Relaxed structures: Au3In2Sn

In Au3In2Sn, every Sn atom was replaced by Sb, Pb or Bi. Each began in the structure of Au3In2Sn, and the atoms and the lattice relaxed within its symmetry.

Au3In2Sn (C2/m), unstable to distortion according to a learned potential, relaxed in PBE (VASP):
{"group": "C2/m", "cell": {"a": 8.847, "b": 5.248, "c": 5.945, "beta": 90.15}, "sites": [["Au", "2c", 0, 0, 0.5], ["Au", "4i", 0.166, 0.5, 0.9807], ["In", "4i", 0.1676, 0.5, 0.4577], ["Sn", "2a", 0, 0, 0]]}

Au3In2Sb (C2/m), relaxed in PBE (VASP):
{"group": "C2/m", "cell": {"a": 8.878, "b": 5.327, "c": 5.853, "beta": 100.78}, "sites": [["Au", "2c", 0, 0, 0.5], ["Au", "4i", 0.1653, 0.5, 0.9965], ["In", "4i", 0.1676, 0.5, 0.4958], ["Sb", "2a", 0, 0, 0]]}
